Relaxed structures: Ti4GeC2P

A uniaxial stress strained Ti4GeC2P along [11-20]. Positive strain is tensile. Indices refer to the conventional cell of the ordered crystal (P-6m2). The atoms and the rest of the lattice relaxed, so that the only stress is the imposed one.

Ti4GeC2P (P-6m2), relaxed in PBEsol (VASP):
{"group": "P-6m2", "cell": {"a": 3.101, "c": 12.157}, "sites": [["C", "2h", "1/3", "2/3", 0.2618], ["Ge", "1e", "2/3", "1/3", 0], ["P", "1b", 0, 0, 0.5], ["Ti", "2g", 0, 0, 0.1693], ["Ti", "2i", "2/3", "1/3", 0.3584]]}

Ti4GeC2P (P-6m2), -1% uniaxial strain along [11-20], relaxed in r2SCAN (VASP):
{"group": "Amm2", "cell": {"a": 12.184, "b": 3.112, "c": 5.455}, "sites": [["C", "4c", 0.2619, 0, 0.3334], ["Ge", "2a", 0, 0, 0.9984], ["P", "2b", 0.5, 0, 0.668], ["Ti", "4c", 0.1692, 0, 0.6666], ["Ti", "4c", 0.3593, 0, 0.0001]]}

Ti4GeC2P (P-6m2), -1% uniaxial strain along [11-20], relaxed in PBEsol (VASP):
{"group": "Amm2", "cell": {"a": 12.193, "b": 3.07, "c": 5.379}, "sites": [["C", "4c", 0.2617, 0, 0.3334], ["Ge", "2a", 0, 0, 0.9985], ["P", "2b", 0.5, 0, 0.6683], ["Ti", "4c", 0.1692, 0, 0.6664], ["Ti", "4c", 0.3582, 0, 0.0002]]}

Ti4GeC2P (P-6m2), -0.5% uniaxial strain along [11-20], relaxed in r2SCAN (VASP):
{"group": "Amm2", "cell": {"a": 12.168, "b": 3.128, "c": 5.45}, "sites": [["C", "4c", 0.2619, 0, 0.3334], ["Ge", "2a", 0, 0, 0.9992], ["P", "2b", 0.5, 0, 0.6673], ["Ti", "4c", 0.1692, 0, 0.6666], ["Ti", "4c", 0.3594, 0, 0]]}

Ti4GeC2P (P-6m2), -0.5% uniaxial strain along [11-20], relaxed in PBEsol (VASP):
{"group": "Amm2", "cell": {"a": 12.175, "b": 3.085, "c": 5.375}, "sites": [["C", "4c", 0.2617, 0, 0.3334], ["Ge", "2a", 0, 0, 0.9992], ["P", "2b", 0.5, 0, 0.6675], ["Ti", "4c", 0.1693, 0, 0.6665], ["Ti", "4c", 0.3583, 0, 0.0001]]}

Ti4GeC2P (P-6m2), +0.5% uniaxial strain along [11-20], relaxed in r2SCAN (VASP):
{"group": "Amm2", "cell": {"a": 12.136, "b": 3.16, "c": 5.44}, "sites": [["C", "4c", 0.262, 0, 0.6667], ["Ge", "2a", 0, 0, 0.9993], ["P", "2b", 0.5, 0, 0.334], ["Ti", "4c", 0.1693, 0, 0.3333], ["Ti", "4c", 0.3595, 0, 0]]}

Ti4GeC2P (P-6m2), +0.5% uniaxial strain along [11-20], relaxed in PBEsol (VASP):
{"group": "Amm2", "cell": {"a": 12.139, "b": 3.116, "c": 5.366}, "sites": [["C", "4c", 0.2618, 0, 0.6667], ["Ge", "2a", 0, 0, 0.9993], ["P", "2b", 0.5, 0, 0.3341], ["Ti", "4c", 0.1694, 0, 0.3332], ["Ti", "4c", 0.3585, 0, 0.0001]]}

Ti4GeC2P (P-6m2), +1% uniaxial strain along [11-20], relaxed in r2SCAN (VASP):
{"group": "Amm2", "cell": {"a": 12.119, "b": 3.175, "c": 5.436}, "sites": [["C", "4c", 0.262, 0, 0.6667], ["Ge", "2a", 0, 0, 0.9985], ["P", "2b", 0.5, 0, 0.3347], ["Ti", "4c", 0.1693, 0, 0.3333], ["Ti", "4c", 0.3596, 0, 0]]}

Ti4GeC2P (P-6m2), +1% uniaxial strain along [11-20], relaxed in PBEsol (VASP):
{"group": "Amm2", "cell": {"a": 12.121, "b": 3.132, "c": 5.362}, "sites": [["C", "4c", 0.2619, 0, 0.6667], ["Ge", "2a", 0, 0, 0.9985], ["P", "2b", 0.5, 0, 0.3349], ["Ti", "4c", 0.1695, 0, 0.3331], ["Ti", "4c", 0.3586, 0, 0.0002]]}

Ti4GeC2P (P-6m2), +1% uniaxial strain along [11-20], other dimensions held, relaxed in r2SCAN (VASP):
{"group": "Amm2", "cell": {"a": 12.151, "b": 3.175, "c": 5.445}, "sites": [["C", "4c", 0.2621, 0, 0.6667], ["Ge", "2a", 0, 0, 0.9988], ["P", "2b", 0.5, 0, 0.3345], ["Ti", "4c", 0.1696, 0, 0.3333], ["Ti", "4c", 0.3596, 0, 0]]}

Ti4GeC2P (P-6m2), +1% uniaxial strain along [11-20], other dimensions held, relaxed in PBEsol (VASP):
{"group": "Amm2", "cell": {"a": 12.157, "b": 3.132, "c": 5.371}, "sites": [["C", "4c", 0.262, 0, 0.6667], ["Ge", "2a", 0, 0, 0.9987], ["P", "2b", 0.5, 0, 0.3347], ["Ti", "4c", 0.1697, 0, 0.3331], ["Ti", "4c", 0.3586, 0, 0.0001]]}
